Relaxed structures: AlGa3As2Sb2

The Ga and Al atoms of AlGa3As2Sb2 were arranged in different patterns on the sites that they share. All patterns used one cell of 16 atoms with 8 of these sites, and the atoms and the lattice relaxed.

AlGa3As2Sb2 (P1), relaxed in PBE (VASP):
16
Lattice="-2.125 1.229 6.9227 0.0011 -7.3354 -0.0065 8.4952 -0.0012 -0.0012" pbc="T T T"
As -0.001 0.002 0.013
As 4.247 0.002 0.012
Al 2.124 -3.673 2.472
Al 6.372 -3.674 2.471
Ga 0.002 0.003 2.503
Ga 4.25 0.002 2.502
Sb 0 -4.885 3.464
Sb 4.248 -4.885 3.463
Sb 2.125 -1.223 3.462
Sb 6.373 -1.223 3.461
Ga 2.122 -1.212 6.149
Ga 6.369 -1.212 6.148
Ga -0.001 -4.888 6.152
Ga 4.246 -4.889 6.152
As -0.002 -2.437 6.915
As 4.246 -2.438 6.914

AlGa3As2Sb2 (P1), P1 order with 42% unlike pairs, relaxed in PBE (VASP):
16
Lattice="-2.119 1.2211 6.9227 0.001 -7.3167 -0.0096 8.4715 -0.0011 -0.0012" pbc="T T T"
Ga 2.122 -3.651 2.481
Ga 6.35 -3.657 2.479
Ga 0.008 0.001 2.486
Ga 4.231 0.008 2.485
Sb 0.001 -4.87 3.446
Sb 6.353 -1.212 3.449
Sb 4.235 -4.872 3.466
Sb 2.12 -1.213 3.472
Ga -0.002 -4.867 6.135
Ga 6.353 -1.211 6.139
Al 4.233 -4.871 6.164
Al 2.118 -1.211 6.169
As 2.121 -6.092 6.907
As 6.348 -6.085 6.908
As 0.003 -2.425 6.915
As 4.229 -2.435 6.91
